Relaxed structures: Mg2AuIn

Biaxial strain was applied to Mg2AuIn in the (010) plane. Positive strain is tensile. Indices refer to the conventional cell of the ordered crystal (Pmm2). On the hexagonal axes of the simpler crystal in which In and Au aren't told apart, (010) is of the type {0001}. The atoms and the rest of the lattice relaxed, so that the only stress is the imposed one.

Mg2AuIn (Pmm2), -2% biaxial strain in the (010) plane, relaxed in PBE (VASP):
{"group": "Pmm2", "cell": {"a": 3.392, "b": 4.581, "c": 5.304}, "sites": [["Au", "1a", 0, 0, 0.8387], ["In", "1c", 0.5, 0, 0.3414], ["Mg", "1b", 0, 0.5, 0.5069], ["Mg", "1d", 0.5, 0.5, 0.9797]]}

Mg2AuIn (Pmm2), -1% biaxial strain in the (010) plane, relaxed in PBE (VASP):
{"group": "Pmm2", "cell": {"a": 3.427, "b": 4.545, "c": 5.358}, "sites": [["Au", "1a", 0, 0, 0.8388], ["In", "1c", 0.5, 0, 0.3413], ["Mg", "1b", 0, 0.5, 0.5083], ["Mg", "1d", 0.5, 0.5, 0.9783]]}

Mg2AuIn (Pmm2), +1% biaxial strain in the (010) plane, relaxed in PBE (VASP):
{"group": "Pmm2", "cell": {"a": 3.496, "b": 4.479, "c": 5.466}, "sites": [["Au", "1a", 0, 0, 0.8392], ["In", "1c", 0.5, 0, 0.3406], ["Mg", "1b", 0, 0.5, 0.5118], ["Mg", "1d", 0.5, 0.5, 0.975]]}

Mg2AuIn (Pmm2), +2% biaxial strain in the (010) plane, relaxed in PBE (VASP):
{"group": "Pmm2", "cell": {"a": 3.53, "b": 4.452, "c": 5.52}, "sites": [["Au", "1a", 0, 0, 0.8394], ["In", "1c", 0.5, 0, 0.3403], ["Mg", "1b", 0, 0.5, 0.5134], ["Mg", "1d", 0.5, 0.5, 0.9736]]}

Mg2AuIn (Pmm2), +2% biaxial strain in the (010) plane, other dimensions held, relaxed in PBE (VASP):
{"group": "Pmm2", "cell": {"a": 3.53, "b": 4.512, "c": 5.52}, "sites": [["Au", "1a", 0, 0, 0.8379], ["In", "1c", 0.5, 0, 0.3404], ["Mg", "1b", 0, 0.5, 0.5137], ["Mg", "1d", 0.5, 0.5, 0.9747]]}
